Relaxed structures: Sc2ZnAl3

Films of Sc2ZnAl3 with (10-10) faces were cut to different thicknesses. Each has the bulk's composition, and bare surfaces. Indices refer to the conventional cell of the ordered crystal (P63/mmc). The in-plane lattice was held at the bulk's, and all atoms relaxed.

Sc2ZnAl3 (P63/mmc), relaxed in r2SCAN+rVV10:
{"group": "P6_3/mmc", "cell": {"a": 5.335, "c": 8.508}, "sites": [["Al", "6h", 0.1702, 0.3403, 0.75], ["Sc", "4f", "1/3", "2/3", 0.0689], ["Zn", "2a", 0, 0, 0]]}

The (10-10) surface of Sc2ZnAl3 (P63/mmc), 4.6 Å film, relaxed in r2SCAN:
12
Lattice="5.3449 0 0 0 8.5287 0 0 0 16.1381" pbc="T T F"
Al 2.672 2.132 6.321
Sc 0 0.524 6.566
Sc 0 3.741 6.566
Al 1.279 6.397 7.424
Al 4.066 6.397 7.424
Zn 2.672 0 8.069
Zn 2.672 4.264 8.069
Al 1.279 2.132 8.714
Al 4.066 2.132 8.714
Sc 0 4.788 9.572
Sc 0 8.005 9.572
Al 2.672 6.397 9.818

The (10-10) surface of Sc2ZnAl3 (P63/mmc), 4.6 Å film, relaxed in PBEsol:
12
Lattice="5.3241 0 0 0 8.4678 0 0 0 16.1381" pbc="T T F"
Al 2.662 2.117 6.326
Sc 0 0.526 6.59
Sc 0 3.708 6.59
Al 1.277 6.351 7.413
Al 4.047 6.351 7.413
Zn 2.662 0 8.069
Zn 2.662 4.234 8.069
Al 1.277 2.117 8.725
Al 4.047 2.117 8.725
Sc 0 4.76 9.548
Sc 0 7.942 9.548
Al 2.662 6.351 9.812

The (10-10) surface of Sc2ZnAl3 (P63/mmc), 4.6 Å film, relaxed in r2SCAN+rVV10:
12
Lattice="5.3346 0 0 0 8.5074 0 0 0 16.1381" pbc="T T F"
Al 2.667 2.127 6.321
Sc 0 0.521 6.563
Sc 0 3.733 6.563
Al 1.277 6.381 7.421
Al 4.058 6.381 7.421
Zn 2.667 0 8.069
Zn 2.667 4.254 8.069
Al 1.277 2.127 8.717
Al 4.058 2.127 8.717
Sc 0 4.775 9.575
Sc 0 7.986 9.575
Al 2.667 6.381 9.817

The (10-10) surface of Sc2ZnAl3 (P63/mmc), 9.2 Å film, relaxed in r2SCAN:
24
Lattice="5.3449 0 0 0 8.5287 0 0 0 20.7482" pbc="T T F"
Al 2.672 2.132 6.351
Sc 0 0.574 6.606
Sc 0 3.691 6.606
Al 1.25 6.397 7.317
Al 4.095 6.397 7.317
Zn 2.672 4.277 8.014
Zn 2.672 8.516 8.014
Al 1.317 2.132 8.797
Al 4.028 2.132 8.797
Sc 0 4.846 9.616
Al 2.672 6.397 9.644
Sc 0 7.947 9.616
Sc 2.672 0.582 11.132
Al 0 2.132 11.104
Sc 2.672 3.683 11.132
Al 1.356 6.397 11.951
Al 3.989 6.397 11.951
Zn 0 0.013 12.735
Zn 0 4.251 12.735
Al 1.422 2.132 13.431
Al 3.923 2.132 13.431
Sc 2.672 4.838 14.142
Sc 2.672 7.955 14.142
Al 0 6.397 14.397

The (10-10) surface of Sc2ZnAl3 (P63/mmc), 9.2 Å film, relaxed in PBEsol:
24
Lattice="5.3241 0 0 0 8.4678 0 0 0 20.7482" pbc="T T F"
Al 2.662 2.117 6.356
Sc 0 0.573 6.633
Sc 0 3.661 6.633
Al 1.248 6.351 7.314
Al 4.077 6.351 7.314
Zn 2.662 4.246 8.026
Zn 2.662 8.455 8.026
Al 1.311 2.117 8.807
Al 4.013 2.117 8.807
Sc 0 4.815 9.62
Al 2.662 6.351 9.646
Sc 0 7.887 9.62
Sc 2.662 0.581 11.128
Al 0 2.117 11.102
Sc 2.662 3.653 11.128
Al 1.351 6.351 11.941
Al 3.973 6.351 11.941
Zn 0 0.013 12.722
Zn 0 4.221 12.722
Al 1.415 2.117 13.434
Al 3.91 2.117 13.434
Sc 2.662 4.807 14.115
Sc 2.662 7.895 14.115
Al 0 6.351 14.392

The (10-10) surface of Sc2ZnAl3 (P63/mmc), 9.2 Å film, relaxed in r2SCAN+rVV10:
24
Lattice="5.3346 0 0 0 8.5074 0 0 0 20.7482" pbc="T T F"
Al 2.667 2.127 6.354
Sc 0 0.57 6.608
Sc 0 3.684 6.608
Al 1.25 6.381 7.315
Al 4.085 6.381 7.315
Zn 2.667 4.266 8.025
Zn 2.667 8.495 8.025
Al 1.314 2.127 8.8
Al 4.021 2.127 8.8
Sc 0 4.833 9.617
Al 2.667 6.381 9.645
Sc 0 7.928 9.617
Sc 2.667 0.579 11.132
Al 0 2.127 11.103
Sc 2.667 3.674 11.132
Al 1.353 6.381 11.948
Al 3.981 6.381 11.948
Zn 0 0.013 12.724
Zn 0 4.241 12.724
Al 1.418 2.127 13.433
Al 3.917 2.127 13.433
Sc 2.667 4.824 14.14
Sc 2.667 7.937 14.14
Al 0 6.381 14.394

The (10-10) surface of Sc2ZnAl3 (P63/mmc), 13.8 Å film, relaxed in r2SCAN:
36
Lattice="5.3449 0 0 0 8.5287 0 0 0 25.3582" pbc="T T F"
Al 2.672 2.132 6.337
Sc 0 0.564 6.588
Sc 0 3.7 6.588
Al 1.251 6.397 7.296
Al 4.094 6.397 7.296
Zn 2.672 4.277 8.001
Zn 2.672 8.516 8.001
Al 1.318 2.132 8.785
Al 4.026 2.132 8.785
Sc 0 4.835 9.627
Al 2.672 6.397 9.62
Sc 0 7.958 9.627
Al 0 2.132 11.083
Sc 2.672 0.606 11.153
Sc 2.672 3.658 11.153
Al 1.364 6.397 11.894
Al 3.981 6.397 11.894
Zn 0 0 12.679
Zn 0 4.264 12.679
Al 1.364 2.132 13.464
Al 3.981 2.132 13.464
Sc 2.672 4.871 14.205
Sc 2.672 7.923 14.205
Al 0 6.397 14.275
Sc 0 0.571 15.732
Al 2.672 2.132 15.738
Sc 0 3.693 15.732
Al 1.318 6.397 16.573
Al 4.026 6.397 16.573
Zn 2.672 0.013 17.358
Zn 2.672 4.252 17.358
Al 1.251 2.132 18.062
Al 4.094 2.132 18.062
Sc 0 4.829 18.77
Sc 0 7.965 18.77
Al 2.672 6.397 19.021

The (10-10) surface of Sc2ZnAl3 (P63/mmc), 13.8 Å film, relaxed in PBEsol:
36
Lattice="5.3241 0 0 0 8.4678 0 0 0 25.3582" pbc="T T F"
Al 2.662 2.117 6.352
Sc 0 0.565 6.622
Sc 0 3.669 6.622
Al 1.248 6.351 7.304
Al 4.076 6.351 7.304
Zn 2.662 4.246 8.023
Zn 2.662 8.456 8.023
Al 1.313 2.117 8.804
Al 4.011 2.117 8.804
Sc 0 4.804 9.639
Al 2.662 6.351 9.631
Sc 0 7.897 9.639
Al 0 2.117 11.09
Sc 2.662 0.603 11.161
Sc 2.662 3.631 11.161
Al 1.359 6.351 11.895
Al 3.965 6.351 11.895
Zn 0 0 12.679
Zn 0 4.234 12.679
Al 1.359 2.117 13.463
Al 3.965 2.117 13.463
Sc 2.662 4.837 14.198
Sc 2.662 7.865 14.198
Al 0 6.351 14.268
Sc 0 0.57 15.719
Al 2.662 2.117 15.727
Sc 0 3.663 15.719
Al 1.313 6.351 16.554
Al 4.011 6.351 16.554
Zn 2.662 0.012 17.335
Zn 2.662 4.222 17.335
Al 1.248 2.117 18.054
Al 4.076 2.117 18.054
Sc 0 4.799 18.736
Sc 0 7.903 18.736
Al 2.662 6.351 19.006

The (10-10) surface of Sc2ZnAl3 (P63/mmc), 13.8 Å film, relaxed in r2SCAN+rVV10:
36
Lattice="5.3346 0 0 0 8.5074 0 0 0 25.3582" pbc="T T F"
Al 2.667 2.127 6.345
Sc 0 0.561 6.595
Sc 0 3.692 6.595
Al 1.25 6.381 7.3
Al 4.085 6.381 7.3
Zn 2.667 4.266 8.016
Zn 2.667 8.495 8.016
Al 1.316 2.127 8.793
Al 4.019 2.127 8.793
Sc 0 4.822 9.632
Al 2.667 6.381 9.625
Sc 0 7.939 9.632
Al 0 2.127 11.087
Sc 2.667 0.603 11.156
Sc 2.667 3.65 11.156
Al 1.361 6.381 11.895
Al 3.973 6.381 11.895
Zn 0 0 12.679
Zn 0 4.254 12.679
Al 1.361 2.127 13.463
Al 3.973 2.127 13.463
Sc 2.667 4.857 14.202
Sc 2.667 7.904 14.202
Al 0 6.381 14.272
Sc 0 0.569 15.726
Al 2.667 2.127 15.733
Sc 0 3.685 15.726
Al 1.316 6.381 16.566
Al 4.019 6.381 16.566
Zn 2.667 0.012 17.342
Zn 2.667 4.241 17.342
Al 1.25 2.127 18.058
Al 4.085 2.127 18.058
Sc 0 4.815 18.763
Sc 0 7.946 18.763
Al 2.667 6.381 19.013
